Relaxed structures: La2CdSi

In La2CdSi, every Si atom was replaced by Ga, Ge, Sn or Pb. Each began in the structure of La2CdSi, and the atoms and the lattice relaxed within its symmetry.

La2CdGe (Amm2), held on the lattice of La2CdSi, relaxed in PBE (Quantum ESPRESSO):
{"group": "Amm2", "cell": {"a": 4.363, "b": 4.521, "c": 11.679}, "sites": [["Cd", "2b", 0.5, 0, 0.9288], ["Ge", "2a", 0, 0, 0.0798], ["La", "2a", 0, 0, 0.3518], ["La", "2b", 0.5, 0, 0.6396]]}
